Relaxed structures: Cu2MnSiSe4

In Cu2MnSiSe4, one Cu atom in 8 was replaced by Co or Pd. All runs used one cell of 32 atoms, in which the atoms and the lattice relaxed.

Cu2MnSiSe4 (Pmn21), spin-polarized, relaxed in HSE06:
{"group": "Pmn2_1", "cell": {"a": 7.963, "b": 6.82, "c": 6.535}, "sites": [["Cu", "4b", 0.2476, 0.177, 0.5025], ["Mn", "2a", 0, 0.3473, 0.0127], ["Se", "2a", 0, 0.3561, 0.6184], ["Se", "2a", 0, 0.6923, 0.1606], ["Se", "4b", 0.2319, 0.8373, 0.6313], ["Si", "2a", 0, 0.675, 0.5111]]}

Cu2MnSiSe4 (Pmn21), spin-polarized, relaxed in r2SCANh:
{"group": "Pmn2_1", "cell": {"a": 7.919, "b": 6.768, "c": 6.503}, "sites": [["Cu", "4b", 0.2478, 0.1767, 0.5021], ["Mn", "2a", 0, 0.3461, 0.0121], ["Se", "2a", 0, 0.3536, 0.6185], ["Se", "2a", 0, 0.6926, 0.1589], ["Se", "4b", 0.2328, 0.8385, 0.6327], ["Si", "2a", 0, 0.675, 0.5111]]}

Co substituting for Cu in Cu2MnSiSe4 (Pmn21), 1 in 8, spin-polarized, relaxed in HSE06:
32
Lattice="-0.0095 6.8103 6.5164 -0.0139 -6.8591 6.567 7.9637 0.0269 -6.556" pbc="T T T"
Se 7.928 2.442 -4.08
Cu 5.969 1.212 -3.301
Se 7.939 4.741 -1.073
Se 5.828 1.105 -0.876
Se 4.001 -2.419 -0.761
Si 3.978 2.208 -0.091
Mn 7.931 2.397 -0.094
Cu 2.01 -1.22 -0.018
Cu 5.99 -1.212 -0.02
Se 3.952 -4.742 2.225
Se 3.977 2.083 2.2
Se 1.837 -1.127 2.409
Se 6.098 -1.124 2.411
Se 6.097 5.702 2.387
Se 7.943 2.427 2.479
Mn 3.966 -2.387 3.193
Si -0.003 -2.23 3.219
Si 7.928 -2.25 3.204
Cu 1.947 1.208 3.187
Mn 3.979 4.427 3.179
Cu 5.982 1.195 3.255
Se 0.042 -2.116 5.514
Se 2.117 1.163 5.62
Se 2.119 -5.763 5.695
Se 5.816 1.086 5.679
Se 3.935 -2.473 5.77
Mn 0.005 -4.469 6.468
Cu 5.902 -1.243 6.523
Co 2.054 -1.111 6.526
Si 3.981 2.217 6.452
Se 1.821 -1.188 8.976
Cu 1.94 1.146 9.781

Co substituting for Cu in Cu2MnSiSe4 (Pmn21), 1 in 8, spin-polarized, relaxed in PBEsol:
32
Lattice="-0.0147 6.6294 6.4043 -0.0233 -6.7154 6.4941 7.8219 0.048 -6.4725" pbc="T T T"
Se 7.776 2.318 -4.083
Cu 5.849 1.189 -3.258
Se 7.774 4.594 -1.026
Se 5.767 1.067 -0.892
Se 3.93 -2.295 -0.78
Si 3.9 2.177 -0.107
Mn 7.8 2.302 -0.1
Cu 1.958 -1.188 -0.033
Cu 5.896 -1.18 -0.019
Se 3.899 2.041 2.201
Se 3.872 -4.603 2.254
Se 1.85 -1.085 2.338
Se 5.924 5.573 2.309
Se 5.925 -1.084 2.357
Se 7.791 2.297 2.39
Cu 1.912 1.174 3.148
Mn 3.914 4.317 3.135
Mn 3.877 -2.303 3.167
Si 0.002 -2.186 3.168
Si 7.758 -2.23 3.159
Cu 5.864 1.165 3.212
Se 0.078 -2.056 5.498
Se 2.043 1.05 5.515
Se 2.016 -5.657 5.6
Se 5.775 1.038 5.58
Se 3.811 -2.333 5.667
Si 3.91 2.152 6.348
Mn 0.013 -4.36 6.4
Cu 5.768 -1.221 6.426
Co 1.998 -1.099 6.489
Se 1.821 -1.196 8.837
Cu 1.9 1.076 9.625

Co substituting for Cu in Cu2MnSiSe4 (Pmn21), 1 in 8, spin-polarized, relaxed in r2SCAN:
32
Lattice="-0.0113 6.7402 6.4783 -0.0134 -6.7934 6.5338 7.9064 0.0279 -6.5212" pbc="T T T"
Se 7.869 2.381 -4.07
Cu 5.922 1.193 -3.281
Se 7.874 4.686 -1.044
Se 5.808 1.08 -0.886
Se 3.974 -2.362 -0.766
Si 3.951 2.186 -0.092
Mn 7.872 2.359 -0.085
Cu 1.991 -1.206 -0.02
Cu 5.953 -1.196 -0.017
Se 3.925 -4.688 2.24
Se 3.949 2.064 2.21
Se 1.842 -1.106 2.377
Se 6.034 -1.105 2.384
Se 6.03 5.652 2.357
Se 7.885 2.365 2.457
Mn 3.934 -2.348 3.186
Si -0.002 -2.212 3.2
Si 7.867 -2.238 3.189
Cu 1.936 1.191 3.172
Cu 5.934 1.174 3.24
Mn 3.948 4.391 3.166
Se 0.049 -2.096 5.511
Se 2.083 1.139 5.574
Se 5.797 1.063 5.635
Se 2.085 -5.721 5.65
Se 3.897 -2.413 5.735
Mn 0.01 -4.435 6.442
Si 3.956 2.197 6.417
Cu 5.855 -1.226 6.489
Co 2.036 -1.093 6.494
Se 1.824 -1.172 8.909
Cu 1.93 1.123 9.727

Co substituting for Cu in Cu2MnSiSe4 (Pmn21), 1 in 8, spin-polarized, relaxed in r2SCANh:
32
Lattice="-0.0108 6.759 6.487 -0.0137 -6.8067 6.5366 7.9218 0.0256 -6.5268" pbc="T T T"
Se 7.885 2.404 -4.062
Cu 5.936 1.198 -3.284
Se 7.893 4.706 -1.055
Se 5.806 1.085 -0.882
Se 3.98 -2.383 -0.758
Si 3.959 2.188 -0.091
Mn 7.889 2.368 -0.089
Cu 1.996 -1.209 -0.018
Cu 5.96 -1.201 -0.018
Se 3.932 -4.708 2.225
Se 3.956 2.063 2.2
Se 1.833 -1.111 2.386
Se 6.059 -1.109 2.39
Se 6.055 5.665 2.366
Se 7.9 2.39 2.468
Mn 3.943 -2.359 3.181
Si -0.004 -2.213 3.203
Si 7.885 -2.235 3.192
Cu 1.938 1.196 3.175
Cu 5.947 1.182 3.241
Mn 3.956 4.4 3.167
Se 0.041 -2.095 5.499
Se 2.099 1.148 5.584
Se 5.792 1.072 5.643
Se 2.102 -5.727 5.659
Se 3.916 -2.438 5.742
Mn 0.007 -4.441 6.442
Si 3.96 2.201 6.423
Cu 5.87 -1.228 6.494
Co 2.046 -1.1 6.5
Se 1.817 -1.17 8.928
Cu 1.931 1.137 9.738

Pd substituting for Cu in Cu2MnSiSe4 (Pmn21), 1 in 8, spin-polarized, relaxed in HSE06:
32
Lattice="-0.0793 6.925 6.5813 -0.0659 -6.8237 6.475 8.0059 -0.0592 -6.6176" pbc="T T T"
Se 7.964 2.457 -4.074
Si 7.954 -2.245 -3.435
Cu 6.016 1.189 -3.322
Se 7.886 4.711 -1.035
Se 3.974 -2.466 -0.933
Se 5.843 1.055 -0.898
Cu 2.03 -1.254 -0.076
Cu 5.951 -1.293 -0.125
Si 4.002 2.181 -0.132
Se 3.954 -4.742 2.09
Se 3.944 2.171 2.162
Se 6.009 -1.078 2.31
Se 1.757 -1.045 2.345
Se 7.858 2.516 2.415
Se 6.013 5.798 2.405
Mn 3.87 -2.369 2.947
Mn 3.805 4.562 3.023
Si 7.803 -2.214 3.157
Cu 5.922 1.236 3.21
Cu 1.95 1.266 3.248
Se 4.016 -2.51 5.505
Se 0.018 -2.038 5.483
Se 2.06 -5.718 5.608
Se 5.771 1.183 5.633
Se 2.095 1.101 5.662
Mn -0.025 -4.384 6.438
Si 3.892 2.284 6.372
Cu 5.814 -1.144 6.454
Mn -0.009 2.382 6.454
Pd 2.221 -1.529 6.812
Se 1.591 -0.915 9.075
Cu 1.846 1.45 9.786

Pd substituting for Cu in Cu2MnSiSe4 (Pmn21), 1 in 8, spin-polarized, relaxed in r2SCANh:
32
Lattice="-0.0888 6.8795 6.5506 -0.0595 -6.7677 6.4332 7.9658 -0.0736 -6.5832" pbc="T T T"
Se 7.922 2.412 -4.046
Si 7.908 -2.236 -3.416
Cu 5.982 1.167 -3.306
Se 3.953 -2.44 -0.957
Se 7.841 4.669 -1.006
Se 5.818 1.028 -0.904
Cu 5.916 -1.3 -0.132
Cu 2.033 -1.249 -0.076
Si 3.984 2.154 -0.127
Se 3.939 -4.709 2.082
Se 3.927 2.143 2.167
Se 5.967 -1.07 2.283
Se 1.752 -1.026 2.32
Se 7.811 2.478 2.402
Se 5.964 5.761 2.384
Mn 3.842 -2.346 2.933
Mn 3.757 4.54 2.959
Si 7.756 -2.202 3.145
Cu 5.892 1.21 3.192
Cu 1.938 1.254 3.229
Se 4.009 -2.481 5.471
Se 0.019 -2.009 5.463
Se 2.046 -5.678 5.568
Se 2.074 1.082 5.622
Se 5.747 1.166 5.593
Si 3.867 2.268 6.331
Mn -0.018 -4.347 6.406
Cu 5.782 -1.135 6.415
Mn -0.01 2.355 6.425
Pd 2.237 -1.518 6.809
Se 1.577 -0.878 9.037
Cu 1.834 1.455 9.737
